Relaxed structures: SnGeSc4Te8

Biaxial strain was applied to SnGeSc4Te8 in the (001) plane. Positive strain is tensile. Indices refer to the conventional cell of the ordered crystal (C222). On the tetragonal axes of the simpler crystal in which Sn and Ge aren't told apart, (001) is of the type {110}. The atoms and the rest of the lattice relaxed, so that the only stress is the imposed one.

SnGeSc4Te8 (C222), +1% biaxial strain in the (001) plane, relaxed in PBE (GPAW):
{"group": "C222", "cell": {"a": 8.529, "b": 11.988, "c": 8.39}, "sites": [["Ge", "2c", 0, 0.5, 0.5], ["Sc", "2b", 0, 0.5, 0], ["Sc", "2d", 0, 0, 0.5], ["Sc", "4k", 0.25, 0.25, 0.7471], ["Sn", "2a", 0, 0, 0], ["Te", "4g", 0, 0.2613, 0], ["Te", "4h", 0, 0.2441, 0.5], ["Te", "8l", 0.244, 0.4947, 0.7426]]}

SnGeSc4Te8 (C222), +2% biaxial strain in the (001) plane, relaxed in PBE (GPAW):
{"group": "C222", "cell": {"a": 8.614, "b": 12.107, "c": 8.331}, "sites": [["Ge", "2c", 0, 0.5, 0.5], ["Sc", "2b", 0, 0.5, 0], ["Sc", "2d", 0, 0, 0.5], ["Sc", "4k", 0.25, 0.25, 0.7472], ["Sn", "2a", 0, 0, 0], ["Te", "4g", 0, 0.262, 0], ["Te", "4h", 0, 0.243, 0.5], ["Te", "8l", 0.2439, 0.493, 0.7427]]}

SnGeSc4Te8 (C222), +3% biaxial strain in the (001) plane, relaxed in PBE (GPAW):
{"group": "C222", "cell": {"a": 8.698, "b": 12.226, "c": 8.274}, "sites": [["Ge", "2c", 0, 0.5, 0.5], ["Sc", "2b", 0, 0.5, 0], ["Sc", "2d", 0, 0, 0.5], ["Sc", "4k", 0.25, 0.25, 0.7473], ["Sn", "2a", 0, 0, 0], ["Te", "4g", 0, 0.2627, 0], ["Te", "4h", 0, 0.2418, 0.5], ["Te", "8l", 0.2438, 0.4912, 0.7428]]}

SnGeSc4Te8 (C222), +3% biaxial strain in the (001) plane, other dimensions held, relaxed in PBE (GPAW):
{"group": "C222", "cell": {"a": 8.698, "b": 12.226, "c": 8.45}, "sites": [["Ge", "2c", 0, 0.5, 0.5], ["Sc", "2b", 0, 0.5, 0], ["Sc", "2d", 0, 0, 0.5], ["Sc", "4k", 0.25, 0.25, 0.7468], ["Sn", "2a", 0, 0, 0], ["Te", "4g", 0, 0.263, 0], ["Te", "4h", 0, 0.2417, 0.5], ["Te", "8l", 0.2439, 0.4907, 0.7426]]}
